Relaxed structures: W3MoSe5Te3

Shear strain was applied to W3MoSe5Te3 between [11-20] and [0001]. The strain is the decrease of the right angle between them, in hundredths of a radian. Only the atoms relaxed in the strained cells.

W3MoSe5Te3 (P3m1), +1.5% shear strain between [11-20] and [0001], relaxed in rev-vdW-DF2 (VASP):
12
Lattice="1.6933 0.0127 2.9328 1.6933 0.0127 -2.9328 0.2022 26.9526 0" pbc="T T T"
W 1.715 3.446 -0.979
Te 1.77 8.411 -0.973
Se 1.747 11.93 -0.973
W 1.83 16.732 -0.983
Te 1.887 21.681 -0.975
Te 1.862 25.449 -0.975
Se 1.726 1.788 0.976
Se 1.704 5.103 0.976
Mo 1.758 10.297 0.982
Se 1.841 15.075 0.972
Se 1.819 18.389 0.972
W 1.875 23.566 0.98

W3MoSe5Te3 (P3m1), +3% shear strain between [11-20] and [0001], relaxed in rev-vdW-DF2 (VASP):
12
Lattice="1.6933 0.0254 2.9328 1.6933 0.0254 -2.9328 0.4043 26.9526 0" pbc="T T T"
W 1.739 3.461 -0.986
Te 1.84 8.419 -0.96
Se 1.793 11.937 -0.96
W 1.97 16.748 -0.998
Te 2.082 21.695 -0.966
Te 2.032 25.461 -0.966
Se 1.761 1.803 0.969
Se 1.717 5.117 0.969
Mo 1.815 10.304 0.995
Se 1.992 15.091 0.957
Se 1.948 18.405 0.957
W 2.057 23.579 0.989

W3MoSe5Te3 (P3m1), +4.5% shear strain between [11-20] and [0001], relaxed in rev-vdW-DF2 (VASP):
12
Lattice="1.6933 0.0381 2.9328 1.6933 0.0381 -2.9328 0.6065 26.9526 0" pbc="T T T"
W 1.749 3.472 -0.984
W 2.135 16.767 -1.037
Te 2.295 21.714 -0.963
Te 2.22 25.479 -0.962
Te 1.88 8.423 -0.928
Se 1.81 11.938 -0.927
Se 2.168 15.111 0.918
Se 2.102 18.423 0.919
Se 1.783 1.815 0.971
Se 1.716 5.127 0.972
Mo 1.843 10.307 1.028
W 2.258 23.597 0.993
